Relaxed structures: RuIn3

A uniaxial stress strained RuIn3 along [110]. Positive strain is tensile. The atoms and the rest of the lattice relaxed, so that the only stress is the imposed one.

RuIn3 (P42/mnm), -3% uniaxial strain along [110], relaxed in PBE (VASP):
{"group": "Cmmm", "cell": {"a": 9.724, "b": 10.055, "c": 7.481}, "sites": [["In", "4e", 0.25, 0.25, 0], ["In", "4f", 0.25, 0.25, 0.5], ["In", "8n", 0, 0.3433, 0.2377], ["In", "8o", 0.1581, 0, 0.2646], ["Ru", "4g", 0.1549, 0.5, 0], ["Ru", "4j", 0, 0.154, 0.5]]}

RuIn3 (P42/mnm), -1.5% uniaxial strain along [110], relaxed in PBE (VASP):
{"group": "Cmmm", "cell": {"a": 9.875, "b": 10.039, "c": 7.424}, "sites": [["In", "4e", 0.25, 0.25, 0], ["In", "4f", 0.25, 0.25, 0.5], ["In", "8n", 0, 0.3437, 0.2374], ["In", "8o", 0.157, 0, 0.2638], ["Ru", "4g", 0.1549, 0.5, 0], ["Ru", "4j", 0, 0.1546, 0.5]]}

RuIn3 (P42/mnm), +1.5% uniaxial strain along [110], relaxed in PBE (VASP):
{"group": "Cmmm", "cell": {"a": 10.014, "b": 10.176, "c": 7.309}, "sites": [["In", "4e", 0.25, 0.25, 0], ["In", "4f", 0.25, 0.25, 0.5], ["In", "8n", 0, 0.155, 0.2623], ["In", "8o", 0.1557, 0.5, 0.2365], ["Ru", "4h", 0.1551, 0, 0.5], ["Ru", "4i", 0, 0.345, 0]]}

RuIn3 (P42/mnm), +3% uniaxial strain along [110], relaxed in PBE (VASP):
{"group": "Cmmm", "cell": {"a": 10.005, "b": 10.326, "c": 7.252}, "sites": [["In", "4e", 0.25, 0.25, 0], ["In", "4f", 0.25, 0.25, 0.5], ["In", "8n", 0, 0.1541, 0.2616], ["In", "8o", 0.1555, 0.5, 0.2361], ["Ru", "4h", 0.1551, 0, 0.5], ["Ru", "4i", 0, 0.3449, 0]]}

RuIn3 (P42/mnm), +3% uniaxial strain along [110], other dimensions held, relaxed in PBE (VASP):
{"group": "Cmmm", "cell": {"a": 10.025, "b": 10.326, "c": 7.366}, "sites": [["In", "4e", 0.25, 0.25, 0], ["In", "4f", 0.25, 0.25, 0.5], ["In", "8n", 0, 0.1546, 0.2626], ["In", "8o", 0.1559, 0.5, 0.2353], ["Ru", "4h", 0.1557, 0, 0.5], ["Ru", "4i", 0, 0.3444, 0]]}
